Relaxed structures from a DFT study of Mg on Si's site in Si2CN4 (Aea2)

They can include metastable forms and reference structures, such as a clean host or a free molecule. Learned potentials proposed many of the starting structures, and made any amorphous part.

A periodic cell (12 C, 1 Mg, 48 N and 23 Si atoms, charge -2), relaxed in DD-RSH-CAM:
84
Lattice="10.9346 0 0 5.4673 -6.963 -7.2743 5.4673 6.963 -7.2743" pbc="T T T"
C 16.387 0.032 -14.365
C 10.757 -0.212 -14.149
N 19.389 -1.167 -11.953
N 13.86 -1.135 -11.905
C 13.653 0.043 -11.857
C 19.151 0.002 -11.946
N 18.89 1.162 -11.886
N 13.454 1.211 -11.753
Si 7.678 -4.143 -9.736
Si 13.174 -4.12 -9.685
Si 15.914 -2.866 -9.707
Si 10.417 -2.811 -9.703
Si 16.942 2.786 -9.7
Si 11.465 2.854 -9.713
Si 8.708 4.134 -9.661
Si 14.233 4.158 -9.67
N 10.738 -1.152 -9.527
N 16.212 -1.197 -9.489
C 10.939 0.024 -9.527
C 16.414 -0.029 -9.515
N 16.613 1.149 -9.503
N 11.136 1.201 -9.485
N 17.11 -3.843 -9.131
N 11.665 -3.732 -8.938
N 8.931 -3.223 -8.947
N 14.396 -3.198 -8.927
N 7.501 3.158 -8.916
N 12.96 3.249 -8.937
N 15.713 3.698 -8.926
N 10.227 3.766 -8.921
Si 11.496 -4.111 -7.266
Si 8.75 -2.88 -7.255
Si 14.189 -2.747 -7.257
Si 7.694 2.761 -7.256
Si 13.125 2.851 -7.276
Si 15.93 4.047 -7.253
Si 10.387 4.17 -7.266
Mg 5.865 -4.292 -7.232
N 13.558 -1.156 -7.239
C 13.507 0.026 -7.166
N 11.12 -5.757 -7.076
N 8.437 -1.204 -7.098
C 8.293 -0.028 -7.094
N 8.171 1.162 -7.05
N 13.433 1.214 -7.061
N 10.72 5.819 -7.067
N 5.551 5.556 -6.931
N 5.095 -6.026 -6.774
N 7.644 -3.813 -6.463
N 12.99 -3.763 -6.506
N 10.306 -3.143 -6.516
N 6.169 3.007 -6.508
N 11.63 3.251 -6.515
N 14.39 3.743 -6.534
N 8.878 3.786 -6.52
N 15.612 -2.891 -6.437
Si 14.246 4.146 -4.879
Si 8.734 4.194 -4.856
Si 7.687 -4.098 -4.844
Si 13.15 -4.144 -4.844
Si 10.423 -2.793 -4.84
Si 4.893 -2.748 -4.815
Si 6.035 2.789 -4.817
Si 11.485 2.862 -4.841
C 10.954 0.032 -4.651
N 11.136 1.209 -4.66
N 10.771 -1.147 -4.605
N 5.734 1.176 -4.466
C 5.458 0.017 -4.431
N 5.187 -1.135 -4.326
N 13.028 3.198 -4.152
N 11.642 -3.754 -4.084
N 6.166 -3.701 -4.09
N 8.93 -3.162 -4.056
N 7.53 3.23 -4.081
N 4.803 3.762 -4.1
N 10.238 3.811 -4.13
N 3.416 -3.227 -4.033
N 2.64 1.166 -2.296
C 2.748 -0.016 -2.237
C 8.255 0.019 -2.193
N 8.016 1.185 -2.223
N 2.863 -1.204 -2.142
N 8.486 -1.152 -2.131

A periodic cell (12 C, 1 Mg, 48 N and 23 Si atoms, charge -1, net moment 1 μB), relaxed in DD-RSH-CAM:
84
Lattice="10.9346 0 0 5.4673 -6.963 -7.2743 5.4673 6.963 -7.2743" pbc="T T T"
C 16.385 0.037 -14.354
C 10.792 -0.251 -14.255
N 19.416 -1.153 -11.989
C 19.165 0.014 -11.958
N 13.818 -1.146 -11.924
C 13.636 0.035 -11.858
N 18.923 1.177 -11.899
N 13.433 1.203 -11.753
Si 7.682 -4.149 -9.733
Si 13.173 -4.122 -9.675
Si 15.913 -2.878 -9.705
Si 10.417 -2.802 -9.689
Si 16.956 2.758 -9.716
Si 11.456 2.855 -9.708
Si 8.704 4.139 -9.653
Si 14.219 4.157 -9.677
N 16.231 -1.216 -9.477
N 10.734 -1.146 -9.513
C 10.936 0.029 -9.508
C 16.428 -0.049 -9.51
N 16.625 1.131 -9.501
N 11.134 1.205 -9.47
N 17.102 -3.876 -9.134
N 11.663 -3.734 -8.935
N 8.928 -3.219 -8.943
N 14.399 -3.204 -8.918
N 7.495 3.156 -8.911
N 12.952 3.259 -8.935
N 15.703 3.658 -8.936
N 10.223 3.772 -8.918
Si 11.493 -4.109 -7.262
Si 8.756 -2.877 -7.251
Si 14.183 -2.736 -7.255
Si 7.71 2.76 -7.255
Si 13.109 2.851 -7.277
Si 15.896 3.921 -7.281
Si 10.387 4.179 -7.263
Mg 5.895 -4.207 -7.228
N 13.571 -1.141 -7.239
C 13.522 0.04 -7.162
N 5.573 5.551 -7.211
N 11.126 -5.754 -7.063
N 8.423 -1.206 -7.085
C 8.266 -0.033 -7.076
N 13.458 1.23 -7.055
N 10.713 5.825 -7.056
N 8.122 1.156 -7.025
N 5.128 -6.06 -6.795
N 7.656 -3.823 -6.457
N 12.989 -3.756 -6.508
N 10.307 -3.136 -6.514
N 6.186 3.065 -6.479
N 11.63 3.258 -6.509
N 8.88 3.783 -6.516
N 14.388 3.756 -6.531
N 15.601 -2.9 -6.422
Si 14.24 4.151 -4.863
Si 7.688 -4.099 -4.834
Si 13.152 -4.128 -4.847
Si 10.425 -2.787 -4.839
Si 4.889 -2.74 -4.799
Si 6.033 2.794 -4.787
Si 11.483 2.86 -4.839
Si 8.736 4.186 -4.85
N 11.14 1.208 -4.66
N 10.775 -1.148 -4.585
C 10.958 0.031 -4.644
N 5.709 1.185 -4.482
C 5.45 0.022 -4.431
N 5.195 -1.131 -4.316
N 11.642 -3.76 -4.088
N 6.159 -3.71 -4.089
N 8.928 -3.16 -4.056
N 7.534 3.22 -4.071
N 13.026 3.206 -4.146
N 4.807 3.788 -4.097
N 10.238 3.81 -4.125
N 3.411 -3.215 -4.025
N 2.652 1.165 -2.299
C 2.751 -0.016 -2.231
C 8.27 0.014 -2.179
N 8.023 1.178 -2.207
N 2.844 -1.206 -2.117
N 8.533 -1.151 -2.099

A periodic cell (12 C, 1 Mg, 48 N and 23 Si atoms, charge +1, net moment 1 μB), relaxed in DD-RSH-CAM:
84
Lattice="10.9346 0 0 5.4673 -6.963 -7.2743 5.4673 6.963 -7.2743" pbc="T T T"
C 16.423 0.013 -14.316
N 13.352 1.177 -11.987
N 19.113 1.23 -11.986
N 13.964 -1.134 -11.873
C 13.668 0.016 -11.934
C 19.152 0.042 -11.902
N 19.208 -1.145 -11.783
N 10.214 -3.096 -11.305
N 17.086 3.061 -11.308
Si 7.779 -4.353 -9.719
Si 13.096 -4.144 -9.648
Si 15.872 -3.058 -9.642
Si 10.354 -2.778 -9.627
Si 16.922 2.611 -9.647
Si 11.46 2.84 -9.647
Si 8.685 4.042 -9.576
Si 14.225 4.151 -9.646
N 16.637 0.906 -9.462
N 11.206 1.172 -9.475
C 16.561 -0.291 -9.413
C 10.905 0.02 -9.424
N 16.501 -1.498 -9.328
N 10.601 -1.133 -9.338
N 17.028 -4.424 -9.077
N 11.605 -3.718 -8.89
N 8.835 -3.251 -8.878
N 7.478 3.042 -8.863
N 12.956 3.271 -8.898
N 15.71 3.634 -8.914
N 10.212 3.709 -8.858
N 14.38 -3.284 -8.847
N 16.409 -5.585 -8.41
N 16.364 6.036 -7.65
N 13.643 -1.05 -7.283
Si 15.92 4.271 -7.341
Si 11.472 -4.128 -7.224
Si 8.768 -2.773 -7.231
Si 14.142 -2.675 -7.213
Si 7.647 2.82 -7.173
Si 13.191 2.931 -7.23
Si 10.416 4.154 -7.215
C 13.631 0.132 -7.14
N 11.183 -5.779 -7.007
Mg 5.751 -4.271 -6.969
N 8.327 -1.18 -6.957
N 13.613 1.319 -6.978
N 10.725 5.806 -7.038
C 8.104 -0.001 -6.928
N 7.874 1.163 -6.853
N 12.932 -3.657 -6.45
N 10.23 -3.215 -6.459
N 11.677 3.251 -6.456
N 6.181 3.409 -6.452
N 8.915 3.747 -6.457
N 14.411 3.976 -6.512
N 7.569 -3.719 -6.396
N 15.558 -2.876 -6.346
Si 13.155 -4.115 -4.81
Si 10.437 -2.877 -4.777
Si 11.498 2.766 -4.821
Si 5.969 2.938 -4.801
Si 8.75 4.145 -4.794
Si 14.182 4.221 -4.802
Si 7.662 -4.113 -4.709
Si 4.849 -2.642 -4.715
N 11.201 1.107 -4.655
N 10.829 -1.249 -4.552
C 11.011 -0.07 -4.627
N 5.596 1.302 -4.646
C 5.397 0.135 -4.5
N 5.197 -1.029 -4.308
N 13.004 3.167 -4.057
N 6.13 -3.681 -4.047
N 3.379 -3.164 -3.966
N 8.925 -3.219 -4.014
N 7.477 3.277 -4.029
N 10.226 3.657 -4.046
N 2.884 1.053 -2.287
N 8.511 -1.152 -2.176
C 8.186 -0.002 -2.225
N 7.874 1.148 -2.24
C 2.868 -0.135 -2.149
N 2.843 -1.304 -1.952
C 11.024 0.153 -0.861

A periodic cell (12 C, 48 N and 24 Si atoms), relaxed in DD-RSH-CAM:
84
Lattice="10.9346 0 0 5.4673 -6.963 -7.2743 5.4673 6.963 -7.2743" pbc="T T T"
C 10.946 -0.003 -14.334
C 16.409 0.001 -14.337
N 13.866 -1.179 -11.881
N 19.338 -1.177 -11.89
C 13.678 -0.002 -11.906
C 19.145 -0.001 -11.911
N 13.489 1.175 -11.892
N 18.951 1.175 -11.892
Si 7.674 -4.146 -9.675
Si 13.146 -4.146 -9.682
Si 10.407 -2.825 -9.673
Si 15.878 -2.817 -9.681
Si 11.479 2.811 -9.682
Si 16.944 2.816 -9.683
Si 8.742 4.147 -9.683
Si 14.21 4.146 -9.684
N 16.217 -1.177 -9.467
C 10.944 -0.007 -9.474
C 16.414 -0.001 -9.485
N 11.156 1.167 -9.48
N 16.609 1.174 -9.463
N 10.734 -1.181 -9.436
N 11.643 -3.765 -8.919
N 17.105 -3.757 -8.918
N 8.909 -3.218 -8.913
N 14.375 -3.203 -8.922
N 7.511 3.206 -8.924
N 12.978 3.21 -8.919
N 10.245 3.751 -8.926
N 15.711 3.754 -8.923
Si 6.01 -4.149 -7.253
Si 11.471 -4.143 -7.251
Si 8.737 -2.819 -7.256
Si 14.21 -2.819 -7.254
Si 7.684 2.818 -7.258
Si 13.148 2.817 -7.252
Si 10.419 4.142 -7.26
Si 15.883 4.142 -7.256
C 8.206 -0.003 -7.062
C 13.679 0 -7.059
N 8.036 1.178 -7.052
N 10.752 5.787 -7.052
N 5.662 -5.789 -7.038
N 11.132 -5.786 -7.033
N 8.377 -1.182 -7.033
N 13.874 -1.176 -7.039
N 13.483 1.175 -7.038
N 5.292 5.782 -7.041
N 7.512 -3.766 -6.496
N 12.975 -3.756 -6.495
N 10.239 -3.199 -6.496
N 15.716 -3.201 -6.5
N 6.179 3.198 -6.502
N 11.647 3.205 -6.493
N 8.915 3.763 -6.5
N 14.379 3.761 -6.493
Si 7.684 -4.146 -4.831
Si 13.151 -4.145 -4.83
Si 4.951 -2.817 -4.834
Si 10.414 -2.815 -4.83
Si 6.008 2.813 -4.835
Si 11.475 2.819 -4.828
Si 8.738 4.144 -4.832
Si 14.212 4.143 -4.824
N 5.292 -1.177 -4.617
N 10.746 -1.173 -4.615
C 5.475 0 -4.632
C 10.943 0.003 -4.636
N 5.66 1.178 -4.607
N 11.14 1.178 -4.616
N 6.183 -3.752 -4.072
N 11.648 -3.755 -4.074
N 3.448 -3.202 -4.074
N 8.916 -3.207 -4.073
N 7.509 3.198 -4.074
N 12.977 3.205 -4.068
N 4.782 3.755 -4.068
N 10.241 3.76 -4.074
N 2.96 -1.172 -2.184
N 8.406 -1.175 -2.185
C 2.746 0 -2.209
C 8.21 0.001 -2.205
N 2.53 1.172 -2.195
N 8.014 1.176 -2.186

A periodic cell (12 C, 1 Mg, 48 N and 23 Si atoms, charge +4), relaxed in HSE06:
84
Lattice="10.9346 0 0 5.4673 -6.963 -7.2743 5.4673 6.963 -7.2743" pbc="T T T"
C 16.509 0.02 -14.332
C 21.6 -0.181 -14.228
N 13.697 1.141 -12.36
C 13.729 -0.069 -12.163
N 18.978 1.193 -12.047
N 13.794 -1.226 -11.941
C 19.202 0.018 -11.829
Si 13.279 2.605 -11.814
N 19.423 -1.148 -11.707
N 11.7 2.993 -11.372
Si 10.466 -2.919 -9.754
Si 8.827 4.242 -9.751
Si 13.198 -4.169 -9.727
Si 15.83 -2.642 -9.709
Si 17 2.941 -9.721
Si 14.249 4.14 -9.68
Si 11.495 2.762 -9.645
Si 7.682 -4.109 -9.516
C 16.43 0.127 -9.499
N 16.683 1.289 -9.547
N 16.174 -1.048 -9.41
N 11.12 1.046 -9.367
C 10.835 -0.075 -9.136
N 11.693 -3.8 -8.965
N 14.348 -3.106 -8.995
N 7.584 3.301 -8.993
N 10.308 3.768 -8.95
N 8.975 -3.168 -8.926
N 10.514 -1.271 -8.891
N 13.032 3.131 -8.949
N 15.744 3.827 -8.931
N 17.075 -3.493 -8.668
Si 9.406 -2.137 -7.639
N 6.068 -3.509 -7.372
Si 11.555 -4.117 -7.282
Si 14.27 -2.698 -7.347
Si 7.712 2.869 -7.33
Si 10.445 4.152 -7.264
N 8.115 1.219 -7.158
Si 13.203 2.86 -7.228
Si 15.972 4.153 -7.223
N 10.715 5.845 -7.076
N 15.698 -6.037 -6.971
N 11.503 -5.805 -6.991
Mg 13.768 -5.832 -7.027
C 8.204 0.052 -7.026
C 13.745 0.051 -6.955
N 13.546 1.224 -6.962
N 8.316 -1.164 -6.87
N 13.921 -1.144 -6.896
N 5.687 5.649 -6.895
N 15.945 -3.091 -6.714
N 13.16 -3.808 -6.577
N 10.385 -3.074 -6.567
N 6.189 3.038 -6.558
N 11.697 3.264 -6.478
N 8.946 3.767 -6.53
N 14.398 3.852 -6.481
Si 5.125 -2.875 -4.893
Si 10.461 -2.738 -4.87
Si 6.054 2.717 -4.885
Si 8.764 4.085 -4.864
Si 13.225 -4.078 -4.835
Si 11.523 2.866 -4.795
Si 14.238 4.153 -4.78
N 5.615 -1.298 -4.65
N 10.632 -1.102 -4.58
C 5.626 -0.093 -4.62
C 10.9 0.07 -4.593
N 11.137 1.242 -4.569
N 5.66 1.103 -4.532
N 3.584 -3.177 -4.161
N 11.719 -3.656 -4.133
N 8.964 -3.247 -4.096
N 7.576 3.082 -4.125
N 4.873 3.776 -4.129
N 10.284 3.834 -4.068
N 12.988 3.246 -3.942
N 8.314 -1.184 -2.295
N 3.062 -1.069 -2.306
C 8.219 -0.005 -2.211
C 2.713 0.068 -2.146
N 2.375 1.213 -1.952
N 8.109 1.188 -1.953

A periodic cell (12 C, 1 Mg, 48 N and 23 Si atoms, charge -1, net moment 1 μB), relaxed in HSE06:
84
Lattice="10.9346 0 0 5.4673 -6.963 -7.2743 5.4673 6.963 -7.2743" pbc="T T T"
C 16.373 0.029 -14.353
C 10.853 -0.228 -13.994
N 19.337 -1.18 -11.92
N 13.804 -1.133 -11.928
C 19.124 0.001 -11.926
C 13.678 0.056 -11.938
N 18.887 1.173 -11.873
N 13.57 1.255 -11.901
Si 7.658 -4.162 -9.758
Si 13.157 -4.115 -9.704
Si 15.908 -2.877 -9.719
Si 10.406 -2.802 -9.735
Si 16.93 2.77 -9.724
Si 11.453 2.86 -9.72
Si 8.694 4.133 -9.684
Si 14.227 4.173 -9.669
N 10.72 -1.155 -9.483
C 10.925 0.028 -9.518
C 16.425 -0.05 -9.493
N 16.603 1.138 -9.496
N 11.126 1.21 -9.498
N 16.248 -1.229 -9.442
N 17.073 -3.915 -9.15
N 11.637 -3.74 -8.965
N 8.898 -3.187 -8.98
N 12.96 3.232 -8.963
N 15.711 3.699 -8.952
N 14.379 -3.186 -8.949
N 7.497 3.135 -8.948
N 10.221 3.784 -8.948
Mg 5.756 -4.398 -7.279
Si 11.486 -4.121 -7.293
Si 8.77 -2.808 -7.318
Si 14.184 -2.734 -7.28
Si 7.673 2.775 -7.28
Si 13.124 2.854 -7.289
Si 15.925 4.052 -7.279
Si 10.376 4.167 -7.284
N 13.529 -1.16 -7.226
C 13.512 0.033 -7.152
N 11.081 -5.748 -7.061
N 8.289 -1.231 -6.999
C 8.218 -0.031 -7.049
N 8.164 1.161 -7.047
N 13.469 1.228 -7.041
N 5.586 5.562 -7.015
N 10.723 5.808 -7.049
N 14.375 3.784 -6.564
N 7.593 -3.783 -6.495
N 12.984 -3.769 -6.535
N 10.264 -3.157 -6.541
N 15.635 -2.897 -6.478
N 6.143 2.982 -6.534
N 11.614 3.232 -6.543
N 8.858 3.796 -6.545
N 5.255 -6.057 -6.406
Si 13.132 -4.145 -4.865
Si 10.412 -2.788 -4.853
Si 11.472 2.864 -4.862
Si 8.724 4.185 -4.875
Si 14.229 4.151 -4.897
Si 7.678 -4.084 -4.793
Si 4.876 -2.748 -4.84
Si 6.019 2.785 -4.837
C 10.94 0.035 -4.661
N 10.795 -1.158 -4.633
N 11.081 1.223 -4.65
C 5.446 0.012 -4.418
N 5.692 1.186 -4.438
N 5.206 -1.155 -4.319
N 13.026 3.17 -4.175
N 10.239 3.844 -4.155
N 11.612 -3.777 -4.115
N 6.149 -3.715 -4.113
N 3.396 -3.21 -4.065
N 8.898 -3.111 -4.076
N 7.524 3.217 -4.106
N 4.804 3.791 -4.133
C 2.752 -0.016 -2.215
C 8.246 0.026 -2.165
N 2.684 1.18 -2.242
N 8.02 1.201 -2.192
N 2.83 -1.213 -2.137
N 8.471 -1.151 -2.093

A periodic cell (12 C, 1 Mg, 48 N and 23 Si atoms, charge +4), relaxed in DD-RSH-CAM:
84
Lattice="10.9346 0 0 5.4673 -6.963 -7.2743 5.4673 6.963 -7.2743" pbc="T T T"
C 16.515 0.025 -14.344
C 21.549 -0.219 -14.231
N 13.658 1.133 -12.258
C 13.733 -0.072 -12.099
N 18.971 1.184 -12.067
N 13.834 -1.223 -11.914
C 19.21 0.013 -11.865
N 19.442 -1.143 -11.76
Si 13.279 2.606 -11.749
N 11.703 3.028 -11.347
Si 10.472 -2.926 -9.752
Si 13.199 -4.17 -9.721
Si 15.825 -2.643 -9.707
Si 17.002 2.928 -9.719
Si 14.254 4.142 -9.658
Si 8.817 4.25 -9.745
N 16.716 1.269 -9.577
Si 11.478 2.779 -9.629
Si 7.689 -4.097 -9.51
C 16.439 0.12 -9.529
N 16.16 -1.043 -9.449
N 11.119 1.048 -9.362
C 10.842 -0.069 -9.151
N 11.7 -3.795 -8.959
N 14.355 -3.121 -8.988
N 7.57 3.326 -8.981
N 8.987 -3.163 -8.918
N 10.528 -1.267 -8.918
N 13.012 3.153 -8.937
N 10.289 3.77 -8.93
N 15.734 3.778 -8.916
N 17.071 -3.478 -8.658
Si 9.442 -2.119 -7.652
N 6.043 -3.498 -7.377
Si 14.261 -2.703 -7.35
Si 11.557 -4.113 -7.281
Si 7.715 2.889 -7.323
N 8.125 1.245 -7.182
Si 13.185 2.846 -7.222
Si 15.954 4.112 -7.215
Si 10.443 4.163 -7.249
C 8.248 0.09 -7.058
N 10.723 5.858 -7.084
N 15.663 -6.08 -6.972
N 11.502 -5.803 -7.01
Mg 13.754 -5.82 -7.035
C 13.711 0.039 -6.994
N 13.489 1.2 -7.002
N 8.385 -1.114 -6.907
N 13.909 -1.144 -6.942
N 5.623 5.616 -6.9
N 15.931 -3.093 -6.716
N 13.156 -3.808 -6.569
N 10.397 -3.064 -6.563
N 6.202 3.047 -6.544
N 11.693 3.273 -6.463
N 8.946 3.78 -6.514
N 14.396 3.793 -6.461
Si 5.116 -2.87 -4.889
Si 10.463 -2.733 -4.864
Si 6.061 2.716 -4.881
Si 13.224 -4.088 -4.831
Si 11.522 2.861 -4.783
Si 8.765 4.084 -4.85
Si 14.239 4.144 -4.776
N 5.574 -1.289 -4.667
N 10.639 -1.097 -4.598
C 5.627 -0.092 -4.64
C 10.92 0.065 -4.606
N 5.701 1.093 -4.561
N 11.174 1.226 -4.585
N 3.582 -3.19 -4.151
N 11.721 -3.652 -4.127
N 8.973 -3.246 -4.072
N 7.568 3.1 -4.11
N 4.863 3.747 -4.116
N 10.274 3.804 -4.053
N 12.976 3.27 -3.928
N 8.361 -1.173 -2.276
N 3.073 -1.055 -2.308
C 8.24 -0.004 -2.203
C 2.726 0.079 -2.164
N 2.393 1.221 -1.991
N 8.103 1.183 -1.962

A periodic cell (12 C, 1 Mg, 48 N and 23 Si atoms, charge +2), relaxed in r2SCAN:
84
Lattice="10.9346 0 0 5.4673 -6.963 -7.2743 5.4673 6.963 -7.2743" pbc="T T T"
C 16.518 0.007 -14.341
C 21.601 -0.214 -14.215
N 13.707 1.26 -12.339
C 13.752 0.066 -12.155
N 19.024 1.173 -12.075
N 13.816 -1.124 -11.935
C 19.18 -0.018 -11.851
N 19.318 -1.202 -11.737
Si 11.623 2.81 -9.784
Si 13.128 -4.095 -9.719
Si 15.779 -2.623 -9.728
Si 17.058 2.922 -9.663
Si 8.878 4.162 -9.73
Si 14.331 4.156 -9.682
Si 10.352 -2.821 -9.59
N 11.255 1.167 -9.594
Si 7.626 -4.177 -9.525
C 10.948 -0.001 -9.502
N 16.694 1.279 -9.493
N 10.632 -1.163 -9.363
C 16.435 0.114 -9.435
N 16.176 -1.064 -9.319
N 14.299 -3.059 -8.993
N 10.391 3.779 -8.989
N 11.64 -3.757 -8.913
N 7.653 3.208 -8.941
N 13.085 3.229 -8.939
N 15.82 3.841 -8.883
N 16.98 -3.563 -8.742
N 8.87 -3.295 -8.738
N 5.969 -3.6 -7.434
Si 14.223 -2.67 -7.345
Si 7.754 2.745 -7.268
Si 10.449 4.135 -7.299
Si 11.549 -4.108 -7.249
Si 13.2 2.899 -7.248
Si 16.01 4.116 -7.175
N 15.689 -6.069 -7.052
Mg 13.753 -5.828 -7.057
N 8.186 1.114 -7.101
N 10.689 5.833 -7.082
N 11.546 -5.826 -7.002
Si 8.752 -2.91 -7.015
C 8.241 -0.086 -6.991
C 13.683 0.067 -6.966
N 13.515 1.251 -6.986
N 13.834 -1.135 -6.872
N 8.294 -1.288 -6.837
N 5.7 5.624 -6.789
N 15.886 -3.082 -6.75
N 13.165 -3.814 -6.559
N 10.406 -3.156 -6.456
N 6.209 2.995 -6.5
N 11.706 3.297 -6.47
N 8.954 3.749 -6.527
N 14.424 3.824 -6.45
Si 7.921 -4.032 -5.047
Si 5.147 -2.847 -4.934
Si 8.732 4.208 -4.882
Si 13.278 -4.102 -4.823
Si 10.574 -2.739 -4.793
N 5.454 -1.207 -4.818
Si 6.021 2.773 -4.799
Si 11.477 2.9 -4.799
Si 14.226 4.109 -4.75
N 10.918 -1.109 -4.577
C 5.579 -0.022 -4.633
C 10.971 0.094 -4.601
N 11.01 1.3 -4.568
N 5.706 1.154 -4.394
N 6.383 -3.768 -4.216
N 3.635 -3.215 -4.153
N 11.814 -3.68 -4.061
N 9.086 -3.184 -4.052
N 7.549 3.197 -4.106
N 10.263 3.91 -4.092
N 4.783 3.73 -3.999
N 12.954 3.213 -3.935
N 3.022 -1.155 -2.301
N 8.456 -1.126 -2.271
C 2.643 -0.017 -2.169
C 8.265 0.053 -2.223
N 2.261 1.126 -2.003
N 8.071 1.249 -1.982

A periodic cell (12 C, 1 Mg, 48 N and 23 Si atoms), relaxed in r2SCAN:
84
Lattice="10.9346 0 0 5.4673 -6.963 -7.2743 5.4673 6.963 -7.2743" pbc="T T T"
C 16.413 0.033 -14.296
N 19.146 1.244 -11.952
C 19.152 0.042 -11.882
N 13.966 -1.167 -11.782
N 19.173 -1.16 -11.76
C 13.676 0.009 -11.764
N 13.381 1.176 -11.683
N 10.229 -3.054 -11.324
N 17.081 3.027 -11.335
Si 7.785 -4.356 -9.722
Si 13.086 -4.142 -9.669
Si 15.873 -3.055 -9.66
Si 16.93 2.61 -9.664
Si 11.462 2.852 -9.684
Si 14.234 4.133 -9.686
Si 10.338 -2.772 -9.628
Si 8.685 4.042 -9.593
N 16.629 0.913 -9.455
C 16.588 -0.3 -9.409
C 10.882 0.037 -9.393
N 11.14 1.214 -9.406
N 16.565 -1.522 -9.319
N 10.619 -1.138 -9.325
N 17.011 -4.421 -9.11
N 11.592 -3.73 -8.912
N 14.365 -3.258 -8.884
N 8.819 -3.234 -8.907
N 7.504 2.998 -8.892
N 12.97 3.249 -8.929
N 15.727 3.65 -8.931
N 10.232 3.759 -8.89
N 16.375 -5.564 -8.393
N 16.358 6.038 -7.608
Si 15.925 4.286 -7.352
N 13.554 -1.059 -7.319
Si 13.197 2.938 -7.254
Si 11.459 -4.092 -7.229
Si 8.694 -2.869 -7.201
Si 14.139 -2.664 -7.24
C 13.61 0.136 -7.155
Si 7.652 2.797 -7.187
Si 10.415 4.162 -7.233
N 11.134 -5.74 -6.976
Mg 5.828 -4.174 -7
N 8.317 -1.205 -6.995
N 13.66 1.334 -6.964
N 10.763 5.802 -7.014
C 8.103 -0.022 -6.926
N 7.878 1.167 -6.8
N 12.958 -3.689 -6.485
N 10.264 -3.116 -6.492
N 11.669 3.225 -6.487
N 6.178 3.398 -6.474
N 8.908 3.767 -6.481
N 14.396 4.011 -6.54
N 7.637 -3.9 -6.442
N 15.567 -2.8 -6.389
Si 7.663 -4.131 -4.803
Si 13.159 -4.11 -4.832
Si 10.434 -2.882 -4.797
Si 11.504 2.759 -4.843
Si 5.96 2.942 -4.821
Si 8.752 4.15 -4.804
Si 14.187 4.22 -4.82
Si 4.862 -2.643 -4.745
N 11.189 1.11 -4.656
C 11.031 -0.085 -4.591
N 5.536 1.319 -4.646
N 10.889 -1.277 -4.458
C 5.379 0.135 -4.473
N 5.209 -1.041 -4.239
N 6.117 -3.703 -4.085
N 8.91 -3.199 -4.058
N 13.017 3.149 -4.079
N 7.485 3.239 -4.062
N 10.245 3.669 -4.072
N 3.367 -3.131 -3.996
N 2.911 1.051 -2.303
N 8.492 -1.177 -2.152
C 8.183 -0.01 -2.209
N 7.886 1.159 -2.214
C 2.85 -0.146 -2.141
N 2.785 -1.327 -1.916
C 11.017 0.169 -0.844
